Orthorhombic LuScAlN3 from first principles

LuScAlN3 was built from YScInN3 (Imm2; itself made from ScN by substitution) by replacing In by Al, then replacing Y by Lu.

How was it computed?
We optimised the atoms and lattice with plane-wave LDA in VASP, keeping the symmetry. We then ran r2SCAN (VASP) on the result. For comparison we relaxed it with the machine-learned potential PET-OMat-S+D3(BJ).

Computing times, on virtual CPUs of a shared server
Method | k-points | One run
LDA (VASP) | 8×8×8 | 50 s on 2 CPUs
r2SCAN (VASP) | 8×8×8 | 3.2 min on 2 CPUs
PET-OMat-S+D3(BJ) | n/a | under 1 s on 1 CPU
One run is the wall time to compute the 6-atom cell from scratch, at fixed geometry with those k-points, plus any analysis of its bands, orbitals and charges, which differs between methods.

Where are the atoms?
Orthorhombic, Imm2 (No. 44), with a = 3.093 Å, b = 4.509 Å, c = 9.266 Å
N 2b (0, 1/2, 0.010), 2b (1/2, 0, 0.173), 2b (0, 1/2, 0.317)
Sc 2a (0, 0, 0.333)
Lu 2a (0, 0, 0.000)
Al 2a (0, 0, 0.668)

Lu has 6 N at 2.23 to 2.30 Å; Sc has 6 N at 2.14 to 2.26 Å; Al has 6 N at 2.07 to 2.26 Å.

What does the calculation predict?
Property | Method and value
Band gap (eV) | LDA gives 0.21, r2SCAN gives 0.75
Formation energy (eV/atom) | LDA gives −1.875, PET-OMat-S+D3(BJ) gives −1.735
Volume per atom (Å³) | LDA gives 10.77, PET-OMat-S+D3(BJ) gives 11.00
Harmonic-mean hole mass (m_e) | r2SCAN gives 0.41

What is known of its stability?
At 0 K, PET-OMat-S+D3(BJ) finds it unstable, with imaginary vibration at the zone centre (down to 161i cm⁻¹).